Relaxed structures: YRuAl11

One point defect at a time was put into YRuAl11: Al vacancy (next to 9 Al, 1 Ru and 2 Y); Al vacancy (next to 12 Al, 1 Ru and 1 Y); N interstitial. The perfect cell has 26 atoms. Its lattice was held, and the atoms relaxed.

YRuAl11 (P-1), relaxed in r2SCAN:
{"group": "P-1", "cell": {"a": 5.175, "b": 6.821, "c": 7.051, "alpha": 82.3, "beta": 69.31, "gamma": 67.71}, "sites": [["Al", "1b", 0, 0, 0.5], ["Al", "1c", 0, 0.5, 0], ["Al", "1e", 0.5, 0.5, 0], ["Al", "2i", 0.0132, 0.347, 0.6408], ["Al", "2i", 0.2839, 0.2168, 0.2252], ["Al", "2i", 0.3602, 0.6527, 0.6408], ["Al", "2i", 0.4995, 0.2171, 0.7747], ["Ru", "1f", 0.5, 0, 0.5], ["Y", "1a", 0, 0, 0]]}

YRuAl11 (P-1), relaxed in PBEsol:
{"group": "P-1", "cell": {"a": 5.177, "b": 6.817, "c": 7.059, "alpha": 82.31, "beta": 69.36, "gamma": 67.68}, "sites": [["Al", "1b", 0, 0, 0.5], ["Al", "1c", 0, 0.5, 0], ["Al", "1e", 0.5, 0.5, 0], ["Al", "2i", 0.0146, 0.346, 0.6407], ["Al", "2i", 0.2858, 0.2154, 0.2237], ["Al", "2i", 0.3605, 0.6537, 0.6407], ["Al", "2i", 0.499, 0.2157, 0.7762], ["Ru", "1f", 0.5, 0, 0.5], ["Y", "1a", 0, 0, 0]]}

A neutral Al vacancy (next to 9 Al, 1 Ru and 2 Y) in YRuAl11 (P-1), 26-atom cell, relaxed in r2SCAN:
25
Lattice="-2.5874 -6.3116 0.0218 -2.7393 0 -6.574 7.7622 -6.3116 -0.0653" pbc="T T T"
Y -0.126 -6.283 -6.592
Al -1.422 -3.148 -6.546
Al -1.448 -9.241 -6.364
Al -2.786 -5.105 -5.178
Al 2.446 -4.958 -5.159
Al 2.493 -7.684 -5.147
Al 2.573 -10.426 -4.244
Al 0.08 -8.558 -4.184
Al -0.083 -4.153 -4.21
Al -2.476 -2.142 -4.217
Al -1.426 -6.435 -3.451
Ru 1.204 -6.33 -3.335
Al 3.81 -6.299 -3.331
Ru 3.772 -12.563 -3.25
Al 5.063 -10.437 -2.457
Al 2.489 -8.484 -2.361
Al 2.443 -4.145 -2.366
Al -0.155 -2.186 -2.438
Al -0.041 -7.69 -1.498
Al 5.154 -7.651 -1.506
Al -0.035 -5 -1.489
Al 5.094 -4.876 -1.487
Y 7.735 -6.316 -0.091
Al 3.896 -9.463 -0.035
Al -1.272 -3.171 -0.009

A neutral Al vacancy (next to 9 Al, 1 Ru and 2 Y) in YRuAl11 (P-1), 26-atom cell, relaxed in PBEsol:
25
Lattice="-2.5882 -6.3062 0.021 -2.7422 0 -6.5841 7.7647 -6.3062 -0.063" pbc="T T T"
Y -0.104 -6.287 -6.595
Al -1.421 -3.194 -6.535
Al -1.462 -9.113 -6.243
Al -2.818 -5.274 -5.296
Al 2.504 -7.668 -5.164
Al 2.429 -4.939 -5.17
Al 2.615 -10.415 -4.262
Al -0.104 -4.168 -4.212
Al -2.444 -2.107 -4.244
Al 0.136 -8.557 -4.142
Al -1.422 -6.456 -3.487
Ru 3.772 -12.544 -3.265
Ru 1.206 -6.324 -3.328
Al 3.814 -6.282 -3.347
Al -2.705 -4.121 -2.437
Al -0.151 -2.178 -2.44
Al 2.483 -8.463 -2.343
Al 2.443 -4.153 -2.339
Al 5.162 -7.636 -1.512
Al -0.049 -4.993 -1.513
Al 5.075 -4.852 -1.482
Al -0.055 -7.657 -1.446
Y 7.686 -6.296 -0.123
Al 3.884 -9.441 -0.043
Al -1.27 -3.18 -0.017

A neutral Al vacancy (next to 12 Al, 1 Ru and 1 Y) in YRuAl11 (P-1), 26-atom cell, relaxed in r2SCAN:
25
Lattice="-2.5874 -6.3116 0.0218 -2.7393 0 -6.574 7.7622 -6.3116 -0.0653" pbc="T T T"
Al 1.141 -9.47 -6.57
Al 3.701 -9.469 -6.583
Y 5.029 -6.309 -6.607
Al -1.465 -3.182 -6.551
Al 2.456 -7.655 -5.162
Al 2.4 -4.977 -5.212
Al -2.729 -7.674 -5.098
Al -2.836 -4.916 -4.993
Al -0.033 -8.519 -4.246
Al 5.117 -8.501 -4.215
Al -0.052 -4.133 -4.216
Al 3.907 -6.204 -3.468
Al -1.343 -6.334 -3.305
Ru 1.229 -6.322 -3.315
Ru -1.301 -0.103 -3.204
Al 5.082 -10.451 -2.392
Al 2.572 -8.498 -2.447
Al 2.439 -4.121 -2.412
Al -0.108 -2.207 -2.326
Al 5.177 -4.881 -1.633
Al -0.001 -7.685 -1.472
Al 5.134 -7.633 -1.486
Al -0.028 -4.959 -1.466
Al 1.283 -9.466 -0.045
Y 2.554 -6.304 -0.039

A neutral Al vacancy (next to 12 Al, 1 Ru and 1 Y) in YRuAl11 (P-1), 26-atom cell, relaxed in PBEsol:
25
Lattice="-2.5882 -6.3062 0.021 -2.7422 0 -6.5841 7.7647 -6.3062 -0.063" pbc="T T T"
Al 1.141 -9.47 -6.569
Al 3.697 -9.462 -6.602
Y 5.022 -6.307 -6.621
Al -1.47 -3.191 -6.549
Al 2.461 -7.66 -5.157
Al 2.384 -4.998 -5.248
Al -2.741 -7.654 -5.119
Al -2.875 -4.906 -4.989
Al -0.021 -8.517 -4.246
Al 5.113 -8.488 -4.213
Al -0.042 -4.133 -4.217
Al 3.934 -6.16 -3.519
Al -1.338 -6.33 -3.326
Ru 1.235 -6.319 -3.314
Ru -1.299 -0.105 -3.204
Al 5.086 -10.451 -2.388
Al 2.584 -8.47 -2.448
Al 2.444 -4.135 -2.411
Al -0.112 -2.202 -2.325
Al 5.177 -4.863 -1.646
Al -0.003 -7.679 -1.469
Al 5.127 -7.601 -1.469
Al -0.025 -4.973 -1.454
Al 1.283 -9.455 -0.041
Y 2.547 -6.306 -0.026

A neutral N interstitial in YRuAl11 (P-1), 26-atom cell, relaxed in r2SCAN:
27
Lattice="-2.5874 -6.3116 0.0218 -2.7393 0 -6.574 7.7622 -6.3116 -0.0653" pbc="T T T"
Al 3.695 -9.502 -6.621
Y 4.976 -6.294 -6.631
Al 2.404 -7.644 -5.156
Al 2.403 -4.965 -5.157
Al -2.746 -7.695 -5.086
Al -2.741 -4.949 -5.092
Al 5.065 -8.511 -4.283
Al 2.499 -10.44 -4.246
Al -0.036 -8.48 -4.208
Al -0.06 -4.13 -4.226
Al -1.389 -6.312 -3.287
Ru 1.199 -6.286 -3.267
Al 3.785 -6.312 -3.33
Ru -1.391 -0.026 -3.329
Al 5.019 -10.455 -2.432
Al 2.484 -8.494 -2.393
Al 2.506 -4.113 -2.378
Al -0.132 -2.181 -2.369
Al -0.038 -7.674 -1.482
Al 5.168 -7.659 -1.504
Al 5.167 -4.98 -1.505
Al -0.033 -4.928 -1.488
Al 3.861 -9.467 -0.033
Al 1.288 -9.433 -0.018
Y 2.595 -6.329 -0.03
N 5.155 -6.312 -0.043
Al 1.274 -3.156 -0.011

A neutral N interstitial in YRuAl11 (P-1), 26-atom cell, relaxed in PBEsol:
27
Lattice="-2.5882 -6.3062 0.021 -2.7422 0 -6.5841 7.7647 -6.3062 -0.063" pbc="T T T"
Al 3.696 -9.487 -6.629
Y 4.95 -6.285 -6.638
Al 2.398 -7.639 -5.154
Al 2.4 -4.957 -5.156
Al -2.748 -7.68 -5.109
Al -2.745 -4.956 -5.115
Al 2.506 -10.439 -4.254
Al 5.071 -8.498 -4.294
Al -0.039 -8.465 -4.208
Al -0.062 -4.134 -4.231
Al -1.391 -6.306 -3.292
Ru 1.2 -6.278 -3.263
Al 3.786 -6.306 -3.334
Ru -1.393 -0.029 -3.342
Al 5.022 -10.454 -2.439
Al 2.477 -8.48 -2.393
Al 2.5 -4.114 -2.374
Al -0.131 -2.173 -2.374
Al -0.037 -7.656 -1.469
Al 5.172 -7.655 -1.512
Al 5.173 -4.973 -1.513
Al -0.034 -4.932 -1.475
Al 3.863 -9.459 -0.031
Al 1.287 -9.432 -0.018
Y 2.622 -6.327 -0.03
N 5.157 -6.306 -0.042
Al 1.274 -3.153 -0.01
